Relaxed structures: MgBi2TiO6

Biaxial strain was applied to MgBi2TiO6 in the (0001) plane. Positive strain is tensile. Indices refer to the conventional cell of the ordered crystal (R-3). The atoms and the rest of the lattice relaxed, so that the only stress is the imposed one.

MgBi2TiO6 (R-3), +0.5% biaxial strain in the (0001) plane, relaxed in PBEsol (Quantum ESPRESSO):
{"group": "R-3", "cell": {"a": 5.662, "c": 13.286}, "sites": [["Bi", "6c", 0, 0, 0.2288], ["Mg", "3b", 0, 0, 0.5], ["O", "18f", 0.0288, 0.4325, 0.7559], ["Ti", "3a", 0, 0, 0]]}

MgBi2TiO6 (R-3), +1% biaxial strain in the (0001) plane, relaxed in PBEsol (Quantum ESPRESSO):
{"group": "R-3", "cell": {"a": 5.69, "c": 13.255}, "sites": [["Bi", "6c", 0, 0, 0.2284], ["Mg", "3b", 0, 0, 0.5], ["O", "18f", 0.0302, 0.4326, 0.7562], ["Ti", "3a", 0, 0, 0]]}

MgBi2TiO6 (R-3), +1.5% biaxial strain in the (0001) plane, relaxed in PBEsol (Quantum ESPRESSO):
{"group": "R-3", "cell": {"a": 5.718, "c": 13.227}, "sites": [["Bi", "6c", 0, 0, 0.2279], ["Mg", "3b", 0, 0, 0.5], ["O", "18f", 0.0315, 0.4327, 0.7565], ["Ti", "3a", 0, 0, 0]]}

MgBi2TiO6 (R-3), +1.5% biaxial strain in the (0001) plane, other dimensions held, relaxed in PBEsol (Quantum ESPRESSO) (doubtful):
{"group": "R-3", "cell": {"a": 5.718, "c": 13.317}, "sites": [["Bi", "6c", 0, 0, 0.2268], ["Mg", "3b", 0, 0, 0.5], ["O", "18f", 0.0318, 0.4332, 0.7565], ["Ti", "3a", 0, 0, 0]]}
